Crystal record: Fe2Ga3Al3 (P2/m)

The starting structure is that of FeGa3 (P4_2/mnm), with half of the Ga replaced by Al in one ordered arrangement.

Structure relaxed by PBE in the program GPAW. Relaxed separately: the machine-learned potential PET-OMat-S.

Computing times, on virtual CPUs of a shared server
Method | k-points | One run
PBE (GPAW) | 4×4×4 | 4.8 min on 2 CPUs
PET-OMat-S | n/a | under 1 s on 1 CPU
One run is the wall time to compute the 16-atom cell from scratch, at fixed geometry with those k-points, plus any analysis of its bands, orbitals and charges, which differs between methods.

The properties listed below are for a state with no moment on Fe.

Band gap (eV): PBE gives 0.28
Formation energy (eV/atom): PBE gives −0.276, PET-OMat-S gives −0.277
Volume per atom (Å³): PBE gives 15.98, PET-OMat-S gives 15.88
Bulk modulus (GPa): PET-OMat-S gives 110

At 0 K, PET-OMat-S finds no imaginary vibration at the zone centre.

data_Fe2Ga3Al3
_symmetry_space_group_name_H-M 'P2/m'
_symmetry_Int_Tables_number 10
_cell_length_a 6.276
_cell_length_b 6.481
_cell_length_c 6.285
_cell_angle_alpha 90
_cell_angle_beta 90.2
_cell_angle_gamma 90
loop_
_atom_site_label
_atom_site_fract_x
_atom_site_fract_y
_atom_site_fract_z
Al1 0.3452 0.2357 0.3428
Al2 0.5 0 0
Al3 0.5 0.5 0
Fe1 0.1563 0.5 0.156
Fe2 0.6541 0 0.3447
Ga1 0.8415 0.2616 0.1539
Ga2 0 0.5 0.5
Ga3 0 0 0.5